Relaxed structures: PtAu2Cu3

One point defect at a time was put into PtAu2Cu3: Cu vacancy (next to 6 Au, 4 Cu and 2 Pt); Pt-on-Au antisite (site 2 of 3). The perfect cell has 36 atoms. Its lattice was held, and the atoms relaxed.

A neutral Cu vacancy (next to 6 Au, 4 Cu and 2 Pt) in PtAu2Cu3 (C2/m), 36-atom cell, relaxed in r2SCAN:
35
Lattice="3.9897 0 -7.0899 -5.9845 -5.992 0 -5.9845 5.992 0" pbc="T T T"
Pt -4.004 -1.996 -7.088
Au -1.999 0 -7.089
Pt -4.004 1.996 -7.088
Au -6.059 0 -7.022
Au 2.074 0 -7.022
Cu -3.986 -3.951 -5.365
Cu -5.988 -2.032 -5.357
Cu -1.994 -2.028 -5.365
Cu -4.011 0 -5.357
Cu 0.015 0 -5.373
Cu -5.988 2.032 -5.357
Cu -1.994 2.028 -5.365
Cu -3.986 3.951 -5.365
Au -7.981 -1.97 -3.574
Au -6.011 0 -3.565
Au -1.992 0 -3.559
Au 2.021 0 -3.602
Au -7.981 1.97 -3.574
Au -3.99 -1.988 -3.53
Au 0.003 -1.988 -3.545
Au -3.99 1.988 -3.53
Au 0.003 1.988 -3.545
Cu -3.985 -4.001 -1.73
Cu -5.997 -2.011 -1.732
Cu -1.989 -2.008 -1.721
Cu -8.015 0 -1.732
Cu -3.959 0 -1.712
Cu 0.006 0 -1.73
Cu -5.997 2.011 -1.732
Cu -1.989 2.008 -1.721
Cu -3.985 4.001 -1.73
Pt -5.982 -3.968 -0.009
Pt -3.978 -2.005 -0.006
Pt -3.978 2.005 -0.006
Pt -5.982 3.968 -0.009

A neutral Cu vacancy (next to 6 Au, 4 Cu and 2 Pt) in PtAu2Cu3 (C2/m), 36-atom cell, relaxed in PBEsol:
35
Lattice="3.9572 0 -7.0642 -5.9357 -5.9441 0.0001 -5.9357 5.9441 0.0001" pbc="T T T"
Au -6.007 0 -6.99
Au 2.054 0 -6.995
Cu 0.008 0 -5.352
Cu -3.957 -3.918 -5.342
Cu -5.934 -2.017 -5.332
Cu -1.978 -2.003 -5.341
Cu -3.971 0 -5.331
Cu -5.934 2.017 -5.332
Cu -1.978 2.003 -5.341
Cu -3.957 3.918 -5.342
Au -7.916 -1.956 -3.566
Au -5.962 0 -3.555
Au 2.005 0 -3.599
Au -7.916 1.956 -3.566
Au -3.956 -1.973 -3.513
Au 0.003 -1.971 -3.531
Au -1.974 0 -3.54
Au -3.956 1.973 -3.513
Au 0.003 1.971 -3.531
Cu -3.954 -3.977 -1.728
Cu -5.95 -1.996 -1.732
Cu -1.97 -1.991 -1.718
Cu -7.953 0 -1.734
Cu -3.928 0 -1.711
Cu 0.011 0 -1.723
Cu -5.95 1.996 -1.732
Cu -1.97 1.991 -1.718
Cu -3.954 3.977 -1.728
Pt -5.933 -3.937 0
Pt -7.928 -1.979 0
Pt -3.947 -1.99 -0.01
Au -5.941 0 -0.006
Pt -7.928 1.979 0
Pt -3.947 1.99 -0.01
Pt -5.933 3.937 0

A neutral Pt-on-Au antisite (site 2 of 3) in PtAu2Cu3 (C2/m), 36-atom cell, relaxed in r2SCAN:
{"group": "C2/m", "cell": {"a": 11.969, "b": 11.984, "c": 8.135, "beta": 119.37}, "sites": [["Au", "2b", 0, 0.5, 0], ["Au", "4h", 0, 0.3336, 0.5], ["Au", "4i", 0.1672, 0.5, 0.5008], ["Au", "4i", 0.1684, 0, 0.0067], ["Au", "8j", 0.1658, 0.1653, 0.4997], ["Cu", "4i", 0.0781, 0, 0.2459], ["Cu", "4i", 0.0837, 0.5, 0.7543], ["Cu", "4i", 0.2488, 0, 0.7558], ["Cu", "8j", 0.0822, 0.3313, 0.244], ["Cu", "8j", 0.0855, 0.1653, 0.7555], ["Cu", "8j", 0.2479, 0.17, 0.245], ["Pt", "2c", 0, 0, 0.5], ["Pt", "4g", 0, 0.1676, 0], ["Pt", "8j", 0.1659, 0.332, 0.9974]]}

A neutral Pt-on-Au antisite (site 2 of 3) in PtAu2Cu3 (C2/m), 36-atom cell, relaxed in PBEsol:
{"group": "C2/m", "cell": {"a": 11.871, "b": 11.888, "c": 8.097, "beta": 119.26}, "sites": [["Au", "2b", 0, 0.5, 0], ["Au", "4h", 0, 0.3335, 0.5], ["Au", "4i", 0.1672, 0.5, 0.5007], ["Au", "4i", 0.1682, 0, 0.0057], ["Au", "8j", 0.1659, 0.1655, 0.4997], ["Cu", "4i", 0.0787, 0, 0.2463], ["Cu", "4i", 0.0838, 0.5, 0.754], ["Cu", "4i", 0.2491, 0, 0.7551], ["Cu", "8j", 0.0824, 0.3316, 0.2446], ["Cu", "8j", 0.0853, 0.1654, 0.7549], ["Cu", "8j", 0.2481, 0.1696, 0.2455], ["Pt", "2c", 0, 0, 0.5], ["Pt", "4g", 0, 0.1677, 0], ["Pt", "8j", 0.166, 0.332, 0.9977]]}
